Relaxed structures: Y2HfTi3Ir4

A uniaxial stress strained Y2HfTi3Ir4 along [100]. Positive strain is tensile. Indices refer to the conventional cell of the ordered crystal (C222). On the tetragonal axes of the simpler crystal in which Hf and Ti aren't told apart, [100] is of the type <110>. The atoms and the rest of the lattice relaxed, so that the only stress is the imposed one.

Y2HfTi3Ir4 (C222), relaxed in OFR2 (VASP):
{"group": "C222", "cell": {"a": 6.012, "b": 10.765, "c": 6.021}, "sites": [["Hf", "2b", 0, 0.5, 0], ["Ir", "8l", 0.2445, 0.1314, 0.2562], ["Ti", "2a", 0, 0, 0], ["Ti", "2c", 0, 0.5, 0.5], ["Ti", "2d", 0, 0, 0.5], ["Y", "4k", 0.25, 0.25, 0.7436]]}

Y2HfTi3Ir4 (C222), relaxed in r2SCAN+SOC (our DFT code):
{"group": "C222", "cell": {"a": 6.04, "b": 10.823, "c": 6.052}, "sites": [["Hf", "2d", 0, 0, 0.5], ["Ir", "8l", 0.2443, 0.3677, 0.2436], ["Ti", "2a", 0, 0, 0], ["Ti", "2b", 0, 0.5, 0], ["Ti", "2c", 0, 0.5, 0.5], ["Y", "4k", 0.25, 0.25, 0.7553]]}

Y2HfTi3Ir4 (C222), relaxed in HSE06 (our DFT code):
{"group": "C222", "cell": {"a": 6.057, "b": 10.729, "c": 6.073}, "sites": [["Hf", "2b", 0, 0.5, 0], ["Ir", "8l", 0.244, 0.1323, 0.2567], ["Ti", "2a", 0, 0, 0], ["Ti", "2c", 0, 0.5, 0.5], ["Ti", "2d", 0, 0, 0.5], ["Y", "4k", 0.25, 0.25, 0.7428]]}

Y2HfTi3Ir4 (C222), relaxed in LDA (SIESTA):
{"group": "C222", "cell": {"a": 5.932, "b": 10.655, "c": 5.945}, "sites": [["Hf", "2d", 0, 0, 0.5], ["Ir", "8l", 0.2443, 0.3692, 0.2435], ["Ti", "2a", 0, 0, 0], ["Ti", "2b", 0, 0.5, 0], ["Ti", "2c", 0, 0.5, 0.5], ["Y", "4k", 0.25, 0.25, 0.7558]]}

Y2HfTi3Ir4 (C222), -1.6% uniaxial strain along [100], relaxed in r2SCAN (our DFT code):
{"group": "C222", "cell": {"a": 5.959, "b": 10.866, "c": 6.088}, "sites": [["Hf", "2d", 0, 0, 0.5], ["Ir", "8l", 0.2443, 0.368, 0.2434], ["Ti", "2a", 0, 0, 0], ["Ti", "2b", 0, 0.5, 0], ["Ti", "2c", 0, 0.5, 0.5], ["Y", "4k", 0.25, 0.25, 0.7563]]}

Y2HfTi3Ir4 (C222), -1.6% uniaxial strain along [100], relaxed in PBEsol (our DFT code):
{"group": "C222", "cell": {"a": 5.909, "b": 10.807, "c": 6.04}, "sites": [["Hf", "2d", 0, 0, 0.5], ["Ir", "8l", 0.2439, 0.3682, 0.243], ["Ti", "2a", 0, 0, 0], ["Ti", "2b", 0, 0.5, 0], ["Ti", "2c", 0, 0.5, 0.5], ["Y", "4k", 0.25, 0.25, 0.7561]]}

Y2HfTi3Ir4 (C222), -1.6% uniaxial strain along [100], relaxed in r2SCAN+SOC (our DFT code):
{"group": "C222", "cell": {"a": 5.943, "b": 10.899, "c": 6.074}, "sites": [["Hf", "2d", 0, 0, 0.5], ["Ir", "8l", 0.2443, 0.3673, 0.2435], ["Ti", "2a", 0, 0, 0], ["Ti", "2b", 0, 0.5, 0], ["Ti", "2c", 0, 0.5, 0.5], ["Y", "4k", 0.25, 0.25, 0.7551]]}

Y2HfTi3Ir4 (C222), -1.6% uniaxial strain along [100], relaxed in HSE06 (our DFT code):
{"group": "C222", "cell": {"a": 5.959, "b": 10.81, "c": 6.091}, "sites": [["Hf", "2b", 0, 0.5, 0], ["Ir", "8l", 0.2439, 0.1326, 0.2568], ["Ti", "2a", 0, 0, 0], ["Ti", "2c", 0, 0.5, 0.5], ["Ti", "2d", 0, 0, 0.5], ["Y", "4k", 0.25, 0.25, 0.7431]]}

Y2HfTi3Ir4 (C222), -0.8% uniaxial strain along [100], relaxed in r2SCAN (our DFT code):
{"group": "C222", "cell": {"a": 6.008, "b": 10.826, "c": 6.077}, "sites": [["Hf", "2d", 0, 0, 0.5], ["Ir", "8l", 0.2443, 0.3682, 0.2435], ["Ti", "2a", 0, 0, 0], ["Ti", "2b", 0, 0.5, 0], ["Ti", "2c", 0, 0.5, 0.5], ["Y", "4k", 0.25, 0.25, 0.7564]]}

Y2HfTi3Ir4 (C222), -0.8% uniaxial strain along [100], relaxed in PBEsol (our DFT code):
{"group": "C222", "cell": {"a": 5.957, "b": 10.768, "c": 6.028}, "sites": [["Hf", "2b", 0, 0.5, 0], ["Ir", "8l", 0.2439, 0.1316, 0.257], ["Ti", "2a", 0, 0, 0], ["Ti", "2c", 0, 0.5, 0.5], ["Ti", "2d", 0, 0, 0.5], ["Y", "4k", 0.25, 0.25, 0.7438]]}

Y2HfTi3Ir4 (C222), -0.8% uniaxial strain along [100], relaxed in r2SCAN+SOC (our DFT code):
{"group": "C222", "cell": {"a": 5.992, "b": 10.861, "c": 6.063}, "sites": [["Hf", "2d", 0, 0, 0.5], ["Ir", "8l", 0.2443, 0.3675, 0.2436], ["Ti", "2a", 0, 0, 0], ["Ti", "2b", 0, 0.5, 0], ["Ti", "2c", 0, 0.5, 0.5], ["Y", "4k", 0.25, 0.25, 0.7552]]}

Y2HfTi3Ir4 (C222), -0.8% uniaxial strain along [100], relaxed in HSE06 (our DFT code):
{"group": "C222", "cell": {"a": 6.008, "b": 10.771, "c": 6.082}, "sites": [["Hf", "2d", 0, 0, 0.5], ["Ir", "8l", 0.2439, 0.3675, 0.2432], ["Ti", "2a", 0, 0, 0], ["Ti", "2b", 0, 0.5, 0], ["Ti", "2c", 0, 0.5, 0.5], ["Y", "4k", 0.25, 0.25, 0.7571]]}

Y2HfTi3Ir4 (C222), +0.8% uniaxial strain along [100], relaxed in r2SCAN (our DFT code):
{"group": "C222", "cell": {"a": 6.105, "b": 10.748, "c": 6.056}, "sites": [["Hf", "2d", 0, 0, 0.5], ["Ir", "8l", 0.2443, 0.3686, 0.2436], ["Ti", "2a", 0, 0, 0], ["Ti", "2b", 0, 0.5, 0], ["Ti", "2c", 0, 0.5, 0.5], ["Y", "4k", 0.25, 0.25, 0.7566]]}

Y2HfTi3Ir4 (C222), +0.8% uniaxial strain along [100], relaxed in PBEsol (our DFT code):
{"group": "C222", "cell": {"a": 6.053, "b": 10.693, "c": 6.005}, "sites": [["Hf", "2d", 0, 0, 0.5], ["Ir", "8l", 0.244, 0.3689, 0.2431], ["Ti", "2a", 0, 0, 0], ["Ti", "2b", 0, 0.5, 0], ["Ti", "2c", 0, 0.5, 0.5], ["Y", "4k", 0.25, 0.25, 0.7564]]}

Y2HfTi3Ir4 (C222), +0.8% uniaxial strain along [100], relaxed in r2SCAN+SOC (our DFT code):
{"group": "C222", "cell": {"a": 6.088, "b": 10.787, "c": 6.04}, "sites": [["Hf", "2d", 0, 0, 0.5], ["Ir", "8l", 0.2443, 0.3679, 0.2437], ["Ti", "2a", 0, 0, 0], ["Ti", "2b", 0, 0.5, 0], ["Ti", "2c", 0, 0.5, 0.5], ["Y", "4k", 0.25, 0.25, 0.7554]]}

Y2HfTi3Ir4 (C222), +0.8% uniaxial strain along [100], relaxed in HSE06 (our DFT code):
{"group": "C222", "cell": {"a": 6.104, "b": 10.696, "c": 6.062}, "sites": [["Hf", "2d", 0, 0, 0.5], ["Ir", "8l", 0.244, 0.368, 0.2433], ["Ti", "2a", 0, 0, 0], ["Ti", "2b", 0, 0.5, 0], ["Ti", "2c", 0, 0.5, 0.5], ["Y", "4k", 0.25, 0.25, 0.7574]]}

Y2HfTi3Ir4 (C222), +1.6% uniaxial strain along [100], relaxed in r2SCAN (our DFT code):
{"group": "C222", "cell": {"a": 6.153, "b": 10.71, "c": 6.046}, "sites": [["Hf", "2d", 0, 0, 0.5], ["Ir", "8l", 0.2443, 0.3688, 0.2436], ["Ti", "2a", 0, 0, 0], ["Ti", "2b", 0, 0.5, 0], ["Ti", "2c", 0, 0.5, 0.5], ["Y", "4k", 0.25, 0.25, 0.7567]]}

Y2HfTi3Ir4 (C222), +1.6% uniaxial strain along [100], relaxed in PBEsol (our DFT code):
{"group": "C222", "cell": {"a": 6.101, "b": 10.655, "c": 5.995}, "sites": [["Hf", "2d", 0, 0, 0.5], ["Ir", "8l", 0.244, 0.3692, 0.2432], ["Ti", "2a", 0, 0, 0], ["Ti", "2b", 0, 0.5, 0], ["Ti", "2c", 0, 0.5, 0.5], ["Y", "4k", 0.25, 0.25, 0.7565]]}

Y2HfTi3Ir4 (C222), +1.6% uniaxial strain along [100], relaxed in OFR2 (VASP):
{"group": "C222", "cell": {"a": 6.108, "b": 10.691, "c": 5.999}, "sites": [["Hf", "2d", 0, 0, 0.5], ["Ir", "8l", 0.2445, 0.369, 0.2438], ["Ti", "2a", 0, 0, 0], ["Ti", "2b", 0, 0.5, 0], ["Ti", "2c", 0, 0.5, 0.5], ["Y", "4k", 0.25, 0.25, 0.7565]]}

Y2HfTi3Ir4 (C222), +1.6% uniaxial strain along [100], relaxed in r2SCAN+SOC (our DFT code):
{"group": "C222", "cell": {"a": 6.137, "b": 10.75, "c": 6.029}, "sites": [["Hf", "2d", 0, 0, 0.5], ["Ir", "8l", 0.2443, 0.3681, 0.2437], ["Ti", "2a", 0, 0, 0], ["Ti", "2b", 0, 0.5, 0], ["Ti", "2c", 0, 0.5, 0.5], ["Y", "4k", 0.25, 0.25, 0.7555]]}

Y2HfTi3Ir4 (C222), +1.6% uniaxial strain along [100], relaxed in HSE06 (our DFT code):
{"group": "C222", "cell": {"a": 6.153, "b": 10.659, "c": 6.051}, "sites": [["Hf", "2d", 0, 0, 0.5], ["Ir", "8l", 0.244, 0.3683, 0.2433], ["Ti", "2a", 0, 0, 0], ["Ti", "2b", 0, 0.5, 0], ["Ti", "2c", 0, 0.5, 0.5], ["Y", "4k", 0.25, 0.25, 0.7575]]}

Y2HfTi3Ir4 (C222), +1.6% uniaxial strain along [100], relaxed in LDA (SIESTA):
{"group": "C222", "cell": {"a": 6.027, "b": 10.583, "c": 5.921}, "sites": [["Hf", "2d", 0, 0, 0.5], ["Ir", "8l", 0.2443, 0.3697, 0.2436], ["Ti", "2a", 0, 0, 0], ["Ti", "2b", 0, 0.5, 0], ["Ti", "2c", 0, 0.5, 0.5], ["Y", "4k", 0.25, 0.25, 0.7561]]}

Y2HfTi3Ir4 (C222), +1.6% uniaxial strain along [100], other dimensions held, relaxed in r2SCAN (our DFT code):
{"group": "C222", "cell": {"a": 6.153, "b": 10.787, "c": 6.066}, "sites": [["Hf", "2d", 0, 0, 0.5], ["Ir", "8l", 0.2445, 0.3687, 0.2436], ["Ti", "2a", 0, 0, 0], ["Ti", "2b", 0, 0.5, 0], ["Ti", "2c", 0, 0.5, 0.5], ["Y", "4k", 0.25, 0.25, 0.7571]]}

Y2HfTi3Ir4 (C222), +1.6% uniaxial strain along [100], other dimensions held, relaxed in PBEsol (our DFT code):
{"group": "C222", "cell": {"a": 6.101, "b": 10.73, "c": 6.017}, "sites": [["Hf", "2d", 0, 0, 0.5], ["Ir", "8l", 0.2441, 0.3691, 0.2432], ["Ti", "2a", 0, 0, 0], ["Ti", "2b", 0, 0.5, 0], ["Ti", "2c", 0, 0.5, 0.5], ["Y", "4k", 0.25, 0.25, 0.7569]]}

Y2HfTi3Ir4 (C222), +1.6% uniaxial strain along [100], other dimensions held, relaxed in r2SCAN+SOC (our DFT code):
{"group": "C222", "cell": {"a": 6.137, "b": 10.823, "c": 6.051}, "sites": [["Hf", "2d", 0, 0, 0.5], ["Ir", "8l", 0.2445, 0.368, 0.2437], ["Ti", "2a", 0, 0, 0], ["Ti", "2b", 0, 0.5, 0], ["Ti", "2c", 0, 0.5, 0.5], ["Y", "4k", 0.25, 0.25, 0.7558]]}

Y2HfTi3Ir4 (C222), +1.6% uniaxial strain along [100], other dimensions held, relaxed in HSE06 (our DFT code):
{"group": "C222", "cell": {"a": 6.153, "b": 10.733, "c": 6.072}, "sites": [["Hf", "2d", 0, 0, 0.5], ["Ir", "8l", 0.2441, 0.3681, 0.2433], ["Ti", "2a", 0, 0, 0], ["Ti", "2b", 0, 0.5, 0], ["Ti", "2c", 0, 0.5, 0.5], ["Y", "4k", 0.25, 0.25, 0.7578]]}
